Crystal record: Mn3Ir4 (I4/mmm)

Mn3Ir4 was derived from Fe3Ir4 (I4/mmm) by replacing Fe by Mn.

We optimised the atoms and lattice with plane-wave PBEsol in VASP, keeping the symmetry. We then ran r2SCAN (VASP) on the result. For comparison we relaxed it with the machine-learned potential MACE-MPA-0.

Computing times, on virtual CPUs of a shared Intel Xeon server
Method | k-points | One run
PBEsol (VASP) | 14×14×14 | not given
r2SCAN (VASP) | 14×14×14 | not given
MACE-MPA-0 | n/a | under 1 s on 1 CPU
PBEsol+DMFT (w2dynamics) | 14×14×14 | 16 min on 8 CPUs
One run is the wall time to compute the 7-atom cell from scratch, at fixed geometry with those k-points, plus any analysis of its bands, orbitals and charges, which differs between methods. DMFT's k-points and times are for primitive cells, which can have fewer atoms, and one run covers its bands and all the iterations of its loop.

The formation energy's elemental references include antiferromagnetic fcc Mn. The density of states is a broadened average over interpolated bands, and can be 20% or more from the value at the Fermi level itself. The spins were started parallel, and another order may lie lower.

The crystal is tetragonal (I4/mmm). Its primitive cell in fractional coordinates:
a, b, c = 2.638, 2.638, 12.806 Å; α, β, γ = 95.91°, 84.09°, 90°
Mn 0 0 0
Mn 0.2826 0.7174 0.4348
Mn 0.7174 0.2826 0.5652
Ir 0.1495 0.8505 0.7009
Ir 0.8505 0.1495 0.2991
Ir 0.4309 0.5691 0.1382
Ir 0.5691 0.4309 0.8618

Property | PBEsol | MACE-MPA-0 | r2SCAN
Formation energy (eV/atom) | −0.083 | −0.104 | n/a
Spin moment per atom (μB) | 0.10 | n/a | 1.08
Volume per atom (Å³) | 12.59 | 13.23 | n/a
Bulk modulus (GPa) | n/a | 192 | n/a
Density of states at E_F (states/eV per atom) | 1.13 | n/a | 0.83

It has no band gap in PBEsol, and the states at the Fermi level are mainly Mn d and Ir d. Dynamical mean-field theory (PBEsol+DMFT in w2dynamics; U = 6 eV and J = 0.76 eV on Mn d) describes the paramagnet at 600 K. Such results depend on U and J. The paramagnet is a Fermi liquid. It has a mass enhancement of 1.8 and unscreened d moments of up to 1.0 μB.

At 0 K, MACE-MPA-0 finds no imaginary vibration at the zone centre.